Relaxed structures: SnSiO4

Hydrostatic pressure was applied to SnSiO4. The atoms and the lattice relaxed at each pressure.

SnSiO4 (P21), at 1.5 GPa, relaxed in PBE (VASP):
{"group": "P2_1", "cell": {"a": 5.266, "b": 4.287, "c": 7.766, "beta": 90.48}, "sites": [["O", "2a", 0.0341, 0.3012, 0.0714], ["O", "2a", 0.06, 0.2624, 0.7068], ["O", "2a", 0.3813, 0.7488, 0.1362], ["O", "2a", 0.4583, 0.7559, 0.5971], ["Si", "2a", 0.0806, 0.6708, 0.1127], ["Sn", "2a", 0.4218, 0.2609, 0.6498]]}

SnSiO4 (P21), at 3 GPa, relaxed in PBE (VASP):
{"group": "P2_1", "cell": {"a": 5.109, "b": 4.252, "c": 7.689, "beta": 90.97}, "sites": [["O", "2a", 0.0354, 0.2628, 0.7014], ["O", "2a", 0.0362, 0.2972, 0.073], ["O", "2a", 0.4038, 0.7461, 0.1288], ["O", "2a", 0.4539, 0.7593, 0.5975], ["Si", "2a", 0.0931, 0.6693, 0.1112], ["Sn", "2a", 0.4093, 0.2653, 0.6478]]}

SnSiO4 (P21), at 4.5 GPa, relaxed in PBE (VASP):
{"group": "P2_1", "cell": {"a": 4.915, "b": 4.221, "c": 7.711, "beta": 91.02}, "sites": [["O", "2a", 0.0133, 0.2641, 0.6993], ["O", "2a", 0.0321, 0.2949, 0.0747], ["O", "2a", 0.4279, 0.7411, 0.1234], ["O", "2a", 0.4563, 0.7627, 0.5986], ["Si", "2a", 0.1042, 0.6678, 0.1089], ["Sn", "2a", 0.4029, 0.2694, 0.6461]]}

SnSiO4 (P21), at 6 GPa, relaxed in PBE (VASP):
{"group": "P2_1", "cell": {"a": 4.16, "b": 4.152, "c": 8.439, "beta": 91.08}, "sites": [["O", "2a", 0.0001, 0.714, 0.9226], ["O", "2a", 0.011, 0.2398, 0.7085], ["O", "2a", 0.4897, 0.2695, 0.8795], ["O", "2a", 0.4921, 0.2236, 0.4056], ["Si", "2a", 0.1052, 0.3382, 0.8999], ["Sn", "2a", 0.4709, 0.7149, 0.3533]]}
